Relaxed structures: Co3PtGeSi3

Biaxial strain was applied to Co3PtGeSi3 in the (0001) plane. Positive strain is tensile. Indices refer to the conventional cell of the ordered crystal (R3). The atoms and the rest of the lattice relaxed, so that the only stress is the imposed one.

Co3PtGeSi3 (R3), -2.4% biaxial strain in the (0001) plane, relaxed in PBE (VASP):
{"group": "R3", "cell": {"a": 6.307, "c": 8.286}, "sites": [["Co", "9b", 0.0982, 0.695, 0.5545], ["Ge", "3a", 0, 0, 0.668], ["Pt", "3a", 0, 0, 0.351], ["Si", "9b", 0.03, 0.2598, 0.1058]]}

Co3PtGeSi3 (R3), -1.2% biaxial strain in the (0001) plane, relaxed in PBE (VASP):
{"group": "R3", "cell": {"a": 6.385, "c": 8.184}, "sites": [["Co", "9b", 0.0967, 0.6936, 0.5543], ["Ge", "3a", 0, 0, 0.669], ["Pt", "3a", 0, 0, 0.3518], ["Si", "9b", 0.0304, 0.2602, 0.1055]]}

Co3PtGeSi3 (R3), +1.2% biaxial strain in the (0001) plane, relaxed in PBE (VASP):
{"group": "R3", "cell": {"a": 6.54, "c": 8.012}, "sites": [["Co", "9b", 0.0931, 0.6894, 0.5536], ["Ge", "3a", 0, 0, 0.6715], ["Pt", "3a", 0, 0, 0.3539], ["Si", "9b", 0.0315, 0.2607, 0.1046]]}

Co3PtGeSi3 (R3), +2.4% biaxial strain in the (0001) plane, relaxed in PBE (VASP):
{"group": "R3", "cell": {"a": 6.618, "c": 7.943}, "sites": [["Co", "9b", 0.0188, 0.7569, 0.1138], ["Ge", "3a", 0, 0, 0.3269], ["Pt", "3a", 0, 0, 0.6443], ["Si", "9b", 0.105, 0.4061, 0.5625]]}

Co3PtGeSi3 (R3), +2.4% biaxial strain in the (0001) plane, other dimensions held, relaxed in PBE (VASP):
{"group": "R3", "cell": {"a": 6.618, "c": 8.094}, "sites": [["Co", "9b", 0.0108, 0.7539, 0.1152], ["Ge", "3a", 0, 0, 0.3269], ["Pt", "3a", 0, 0, 0.6397], ["Si", "9b", 0.1081, 0.4074, 0.5625]]}
